Relaxed structures: Zr5C2N3

Films of Zr5C2N3 with (100) faces were cut to different thicknesses. Each has the bulk's composition, and bare surfaces. Indices refer to the conventional cell of the ordered crystal (C2/m). On the cubic axes of the simpler crystal in which C and N aren't told apart, (100) is of the type {310}. The in-plane lattice was held at the bulk's, and all atoms relaxed.

The (100) surface of Zr5C2N3 (C2/m), 3.6 Å film, relaxed in PBEsol (VASP):
10
Lattice="7.2832 0 0 0 4.595 0 0 0 15.9429" pbc="T T F"
Zr 3.345 0 6.462
N 3.375 2.298 6.46
C 5.098 0 7.663
Zr 5.162 2.298 7.765
Zr 7.28 0 7.971
N 7.28 2.298 7.971
Zr 2.115 2.298 8.178
C 2.179 0 8.28
Zr 3.932 0 9.481
N 3.902 2.298 9.483

The (100) surface of Zr5C2N3 (C2/m), 7.3 Å film, relaxed in PBEsol (VASP):
20
Lattice="7.2832 0 0 0 4.595 0 0 0 19.5829" pbc="T T F"
Zr 3.083 0 6.599
N 3.065 2.298 6.576
C 5.095 0 7.213
Zr 5.091 2.298 7.403
N 7.255 2.298 7.98
Zr 7.206 0 8.103
C 2.194 0 8.614
Zr 2.082 2.298 8.602
Zr 4.325 0 9.424
N 4.379 2.298 9.437
N 6.537 0 10.146
Zr 6.591 2.298 10.159
Zr 1.551 0 10.981
C 1.438 2.298 10.969
Zr 3.71 2.298 11.479
N 3.66 0 11.603
Zr 5.825 0 12.18
C 5.821 2.298 12.37
N 0.568 0 13.007
Zr 0.55 2.298 12.984

The (100) surface of Zr5C2N3 (C2/m), 10.9 Å film, relaxed in PBEsol (VASP):
30
Lattice="7.2832 0 0 0 4.595 0 0 0 23.223" pbc="T T F"
Zr 3.09 0 6.607
N 3.083 2.298 6.573
C 5.088 0 7.261
Zr 5.089 2.298 7.421
N 7.23 2.298 8.011
Zr 7.192 0 8.099
C 2.197 0 8.59
Zr 2.083 2.298 8.588
N 4.375 2.298 9.432
Zr 4.326 0 9.496
N 6.531 0 10.124
Zr 6.557 2.298 10.229
C 1.454 2.298 10.837
Zr 1.471 0 10.873
N 3.636 0 11.611
Zr 3.636 2.298 11.611
Zr 5.8 0 12.35
C 5.817 2.298 12.386
Zr 0.714 2.298 12.994
N 0.74 0 13.099
Zr 2.946 0 13.727
N 2.896 2.298 13.791
C 5.074 0 14.633
Zr 5.188 2.298 14.635
Zr 0.079 0 15.124
N 0.041 2.298 15.212
Zr 2.183 2.298 15.801
C 2.183 0 15.962
Zr 4.181 0 16.615
N 4.188 2.298 16.65

The (100) surface of Zr5C2N3 (C2/m), 14.6 Å film, relaxed in PBEsol (VASP):
40
Lattice="7.2832 0 0 0 4.595 0 0 0 26.863" pbc="T T F"
Zr 3.075 0 6.603
N 3.077 2.298 6.572
C 5.083 0 7.244
Zr 5.082 2.298 7.412
N 7.223 2.298 8.007
Zr 7.192 0 8.085
C 2.186 0 8.595
Zr 2.079 2.298 8.581
N 4.374 2.298 9.431
Zr 4.315 0 9.473
N 6.539 0 10.122
Zr 6.57 2.298 10.212
Zr 1.483 0 10.858
C 1.442 2.298 10.875
N 3.625 0 11.638
Zr 3.631 2.298 11.582
Zr 5.817 0 12.336
C 5.826 2.298 12.358
N 0.719 0 13.088
Zr 0.724 2.298 13.061
Zr 2.902 0 13.802
N 2.908 2.298 13.775
C 5.084 0 14.505
Zr 5.093 2.298 14.527
N 0.002 2.298 15.225
Zr 7.279 0 15.281
C 2.185 0 15.988
Zr 2.144 2.298 16.005
Zr 4.339 0 16.651
N 4.37 2.298 16.741
N 6.536 0 17.432
Zr 6.595 2.298 17.39
Zr 1.548 0 18.282
C 1.441 2.298 18.268
Zr 3.717 2.298 18.778
N 3.686 0 18.856
Zr 5.827 0 19.452
C 5.826 2.298 19.619
N 0.549 0 20.291
Zr 0.552 2.298 20.26
